Crystal record: Sc6Cr16Au7 (Fm-3m)

The starting structure is that of Hf6Pd7Al16 (Fm-3m), with Al replaced by Cr, Hf replaced by Sc, and Pd replaced by Au.

VASP relaxed the atoms and the lattice in PBE, with PBE PAW potentials (Sc_sv, Cr_pv, Au), a 520 eV cutoff, Gaussian smearing of 0.1 eV and 4×4×4 k-points along the computed cell's own vectors. The spins are collinear and spin–orbit coupling is left out, so no moment has an orbital part. An atom's moment is the part within a sphere round it, so the atoms' moments needn't add up to the cell's. In a test, such moments on V to Ni lay typically 0.2 to 0.4 μB from measured ordered moments. In a test, a search of spin orders like the one below ended with antiparallel spins for three in four known antiferromagnets, and with parallel ones for seven in eight ferromagnets.

Computing times, on virtual CPUs of a shared Intel Xeon server
Method | k-points | Work | Runs | Total CPU time
PBE (VASP) | 4×4×4 | 1 cell of 29 atoms, relaxed | 15 | 30 h
A total includes any relaxation, mostly from another method's geometry, and further runs for band edges, spin states, other properties or references, whose cells and meshes can differ.

A machine-learned potential finds that the relaxed structure, once disturbed, distorts and gains about 22 meV per atom or more. The PBE formation energy is against the pure elements, each relaxed by the same method, and has no fitted corrections. In a test on known compounds, such values lay typically 0.05 eV per atom from measured enthalpies, and over 0.18 in one case of ten.

Property | Method and value
Net spin moment of the 29-atom cell | PBE gives 0.02 μB
Formation energy | PBE gives 0.178 eV/atom
Volume | PBE gives 17.36 Å³ per atom

In PBE the state given has antiparallel spins that cancel, and no gap or one of under 0.1 eV. Its spins started with sizes of 3 μB on some of the Cr. The crystal was first relaxed from a start with parallel spins, and two other patterns of signs were then tried at that geometry. The lower lay 52 meV per atom of Cr below the first state, so it was relaxed in its turn and is the one given. The first had parallel spins, with a net moment of 28.35 μB for this cell. An order that wasn't tried may lie lower. The relaxation kept the symmetry of the atoms and their starting spins. Any distortions of under 0.02 Å were then averaged out.

As the formation energy is positive, the crystal is unstable against its elements in this method.

The crystal is cubic (Fm-3m). Its 29-atom cell in extended XYZ format, in Å:
29
Lattice="0 6.3143 6.3143 6.3143 0 6.3143 6.3143 6.3143 0" pbc="T T T"
Sc 6.314 6.314 9.026
Sc 6.314 3.603 6.314
Sc 3.603 6.314 6.314
Sc 6.314 6.314 3.603
Sc 6.314 9.026 6.314
Sc 9.026 6.314 6.314
Cr 7.82 7.82 11.122
Cr 7.82 11.122 7.82
Cr 11.122 7.82 7.82
Cr 11.122 11.122 11.122
Cr 4.808 4.808 1.506
Cr 4.808 1.506 4.808
Cr 1.506 4.808 4.808
Cr 1.506 1.506 1.506
Cr 10.279 10.279 8.664
Cr 10.279 8.664 10.279
Cr 8.664 10.279 10.279
Cr 8.664 8.664 8.664
Cr 2.349 2.349 3.965
Cr 2.349 3.965 2.349
Cr 3.965 2.349 2.349
Cr 3.965 3.965 3.965
Au 0 0 0
Au 3.157 3.157 0
Au 3.157 6.314 3.157
Au 6.314 3.157 3.157
Au 3.157 3.157 6.314
Au 3.157 0 3.157
Au 0 3.157 3.157

Spin moments in μB, in the same order of atoms:
PBE: 0.00 0.00 0.00 0.00 0.00 0.00 3.06 3.06 3.06 3.06 −3.06 −3.06 −3.06 −3.06 0.23 0.23 0.23 0.23 −0.22 −0.22 −0.22 −0.22 0.00 0.00 0.00 0.00 0.00 0.00 0.00